Relaxed structures: Mo6CoAg

One point defect at a time was put into Mo6CoAg: Ag-on-Co antisite; Co-on-Ag antisite. The perfect cell has 32 atoms. Its lattice was held, and the atoms relaxed.

A neutral Ag-on-Co antisite in Mo6CoAg (Pm-3), 32-atom cell, spin-polarized, relaxed in PBEsol:
{"group": "Im-3", "cell": {"a": 9.826}, "sites": [["Ag", "2a", 0, 0, 0], ["Ag", "8c", 0.25, 0.25, 0.25], ["Co", "6b", 0, 0, 0.5], ["Mo", "24g", 0, 0.2505, 0.3785], ["Mo", "24g", 0, 0.2577, 0.1223]]}

A neutral Co-on-Ag antisite in Mo6CoAg (Pm-3), 32-atom cell, spin-polarized, relaxed in PBEsol:
{"group": "Im-3", "cell": {"a": 9.826}, "sites": [["Ag", "6b", 0, 0, 0.5], ["Co", "2a", 0, 0, 0], ["Co", "8c", 0.25, 0.25, 0.25], ["Mo", "24g", 0, 0.1265, 0.2442], ["Mo", "24g", 0, 0.371, 0.2499]]}
